Relaxed structures: Sc2Ga4AlInO12

A uniaxial stress strained Sc2Ga4AlInO12 along [100]. Positive strain is tensile. Indices refer to the conventional cell of the ordered crystal (C2). The atoms and the rest of the lattice relaxed, so that the only stress is the imposed one.

Sc2Ga4AlInO12 (C2), -2% uniaxial strain along [100], relaxed in r2SCAN (VASP):
{"group": "C2", "cell": {"a": 9.466, "b": 9.116, "c": 5.334, "beta": 98.99}, "sites": [["Al", "2a", 0, 0.2734, 0], ["Ga", "4c", 0.1853, 0.4019, 0.5483], ["Ga", "4c", 0.1921, 0.5858, 0.0446], ["In", "2b", 0, 0.7217, 0.5], ["O", "4c", 0.1048, 0.2589, 0.3313], ["O", "4c", 0.1094, 0.1012, 0.8813], ["O", "4c", 0.1164, 0.9141, 0.372], ["O", "4c", 0.1184, 0.7469, 0.8687], ["O", "4c", 0.1253, 0.4148, 0.8693], ["O", "4c", 0.1447, 0.5752, 0.369], ["Sc", "2a", 0, 0.9076, 0], ["Sc", "2b", 0, 0.1, 0.5]]}

Sc2Ga4AlInO12 (C2), -2% uniaxial strain along [100], relaxed in PBEsol (Quantum ESPRESSO):
{"group": "C2", "cell": {"a": 9.443, "b": 9.091, "c": 5.321, "beta": 99.06}, "sites": [["Al", "2a", 0, 0.2727, 0], ["Ga", "4c", 0.1854, 0.4016, 0.5484], ["Ga", "4c", 0.1917, 0.5864, 0.0442], ["In", "2b", 0, 0.7221, 0.5], ["O", "4c", 0.1056, 0.2571, 0.3326], ["O", "4c", 0.109, 0.1003, 0.8803], ["O", "4c", 0.1156, 0.9145, 0.3712], ["O", "4c", 0.1186, 0.7484, 0.8683], ["O", "4c", 0.1251, 0.4148, 0.8692], ["O", "4c", 0.1446, 0.5758, 0.3695], ["Sc", "2a", 0, 0.9076, 0], ["Sc", "2b", 0, 0.0996, 0.5]]}

Sc2Ga4AlInO12 (C2), -1% uniaxial strain along [100], relaxed in r2SCAN (VASP):
{"group": "C2", "cell": {"a": 9.563, "b": 9.084, "c": 5.321, "beta": 99.06}, "sites": [["Al", "2a", 0, 0.2743, 0], ["Ga", "4c", 0.187, 0.4015, 0.5483], ["Ga", "4c", 0.1935, 0.5861, 0.0447], ["In", "2b", 0, 0.7201, 0.5], ["O", "4c", 0.1044, 0.259, 0.3311], ["O", "4c", 0.1094, 0.1011, 0.8816], ["O", "4c", 0.1163, 0.9136, 0.3726], ["O", "4c", 0.1183, 0.7471, 0.8687], ["O", "4c", 0.1256, 0.415, 0.8687], ["O", "4c", 0.146, 0.5757, 0.3695], ["Sc", "2a", 0, 0.9074, 0], ["Sc", "2b", 0, 0.1001, 0.5]]}

Sc2Ga4AlInO12 (C2), -1% uniaxial strain along [100], relaxed in PBEsol (Quantum ESPRESSO):
{"group": "C2", "cell": {"a": 9.539, "b": 9.056, "c": 5.309, "beta": 99.12}, "sites": [["Al", "2a", 0, 0.2736, 0], ["Ga", "4c", 0.187, 0.4012, 0.5485], ["Ga", "4c", 0.1934, 0.5867, 0.0445], ["In", "2b", 0, 0.7205, 0.5], ["O", "4c", 0.1051, 0.2573, 0.3324], ["O", "4c", 0.1088, 0.1002, 0.8805], ["O", "4c", 0.1156, 0.914, 0.3717], ["O", "4c", 0.1187, 0.7486, 0.8683], ["O", "4c", 0.1255, 0.415, 0.8687], ["O", "4c", 0.1459, 0.5764, 0.3701], ["Sc", "2a", 0, 0.9073, 0], ["Sc", "2b", 0, 0.0996, 0.5]]}

Sc2Ga4AlInO12 (C2), +1% uniaxial strain along [100], relaxed in r2SCAN (VASP):
{"group": "C2", "cell": {"a": 9.756, "b": 9.021, "c": 5.296, "beta": 99.28}, "sites": [["Al", "2a", 0, 0.2763, 0], ["Ga", "4c", 0.1898, 0.4008, 0.5487], ["Ga", "4c", 0.1966, 0.587, 0.0455], ["In", "2b", 0, 0.7171, 0.5], ["O", "4c", 0.1033, 0.2593, 0.3308], ["O", "4c", 0.1092, 0.1007, 0.882], ["O", "4c", 0.1164, 0.9126, 0.3737], ["O", "4c", 0.1181, 0.7474, 0.8687], ["O", "4c", 0.1264, 0.4155, 0.8678], ["O", "4c", 0.1479, 0.5766, 0.3701], ["Sc", "2a", 0, 0.9068, 0], ["Sc", "2b", 0, 0.0999, 0.5]]}

Sc2Ga4AlInO12 (C2), +1% uniaxial strain along [100], relaxed in PBEsol (Quantum ESPRESSO):
{"group": "C2", "cell": {"a": 9.732, "b": 8.991, "c": 5.283, "beta": 99.31}, "sites": [["Al", "2a", 0, 0.2756, 0], ["Ga", "4c", 0.1902, 0.4004, 0.5489], ["Ga", "4c", 0.1966, 0.5874, 0.0452], ["In", "2b", 0, 0.7173, 0.5], ["O", "4c", 0.1041, 0.2577, 0.3321], ["O", "4c", 0.1086, 0.1, 0.881], ["O", "4c", 0.1155, 0.9131, 0.3728], ["O", "4c", 0.1185, 0.7489, 0.8683], ["O", "4c", 0.1264, 0.4155, 0.8677], ["O", "4c", 0.1482, 0.5774, 0.3709], ["Sc", "2a", 0, 0.9067, 0], ["Sc", "2b", 0, 0.0996, 0.5]]}

Sc2Ga4AlInO12 (C2), +2% uniaxial strain along [100], relaxed in r2SCAN (VASP):
{"group": "C2", "cell": {"a": 9.852, "b": 8.988, "c": 5.284, "beta": 99.38}, "sites": [["Al", "2a", 0, 0.2774, 0], ["Ga", "4c", 0.1914, 0.4003, 0.5489], ["Ga", "4c", 0.1981, 0.5872, 0.0457], ["In", "2b", 0, 0.7154, 0.5], ["O", "4c", 0.1028, 0.2596, 0.3306], ["O", "4c", 0.1092, 0.1006, 0.8822], ["O", "4c", 0.1163, 0.9123, 0.3742], ["O", "4c", 0.118, 0.7475, 0.8687], ["O", "4c", 0.1269, 0.4157, 0.8672], ["O", "4c", 0.1491, 0.5771, 0.3706], ["Sc", "2a", 0, 0.9066, 0], ["Sc", "2b", 0, 0.1, 0.5]]}

Sc2Ga4AlInO12 (C2), +2% uniaxial strain along [100], relaxed in PBEsol (Quantum ESPRESSO):
{"group": "C2", "cell": {"a": 9.828, "b": 8.959, "c": 5.271, "beta": 99.42}, "sites": [["Al", "2a", 0, 0.2767, 0], ["Ga", "4c", 0.1917, 0.4001, 0.5491], ["Ga", "4c", 0.1982, 0.5877, 0.0456], ["In", "2b", 0, 0.7156, 0.5], ["O", "4c", 0.1035, 0.258, 0.3321], ["O", "4c", 0.1085, 0.0999, 0.8812], ["O", "4c", 0.1154, 0.9127, 0.3733], ["O", "4c", 0.1183, 0.7489, 0.8683], ["O", "4c", 0.1269, 0.4157, 0.8673], ["O", "4c", 0.1493, 0.5779, 0.3714], ["Sc", "2a", 0, 0.9063, 0], ["Sc", "2b", 0, 0.0997, 0.5]]}

Sc2Ga4AlInO12 (C2), +2% uniaxial strain along [100], other dimensions held, relaxed in r2SCAN (VASP):
{"group": "C2", "cell": {"a": 9.853, "b": 9.053, "c": 5.311, "beta": 99.35}, "sites": [["Al", "2a", 0, 0.2774, 0], ["Ga", "4c", 0.1905, 0.401, 0.5487], ["Ga", "4c", 0.1973, 0.5871, 0.0459], ["In", "2b", 0, 0.7162, 0.5], ["O", "4c", 0.1022, 0.2603, 0.3311], ["O", "4c", 0.1093, 0.1004, 0.882], ["O", "4c", 0.1164, 0.9124, 0.374], ["O", "4c", 0.117, 0.7464, 0.869], ["O", "4c", 0.1274, 0.4157, 0.8679], ["O", "4c", 0.1482, 0.5765, 0.37], ["Sc", "2a", 0, 0.9063, 0], ["Sc", "2b", 0, 0.1004, 0.5]]}

Sc2Ga4AlInO12 (C2), +2% uniaxial strain along [100], other dimensions held, relaxed in PBEsol (Quantum ESPRESSO):
{"group": "C2", "cell": {"a": 9.828, "b": 9.023, "c": 5.299, "beta": 99.39}, "sites": [["Al", "2a", 0, 0.2765, 0], ["Ga", "4c", 0.1909, 0.4007, 0.5491], ["Ga", "4c", 0.1973, 0.5875, 0.0459], ["In", "2b", 0, 0.7166, 0.5], ["O", "4c", 0.1029, 0.2586, 0.3327], ["O", "4c", 0.1087, 0.0997, 0.881], ["O", "4c", 0.1155, 0.9129, 0.3731], ["O", "4c", 0.1173, 0.7479, 0.8687], ["O", "4c", 0.1274, 0.4156, 0.868], ["O", "4c", 0.1484, 0.5774, 0.371], ["Sc", "2a", 0, 0.9061, 0], ["Sc", "2b", 0, 0.1001, 0.5]]}
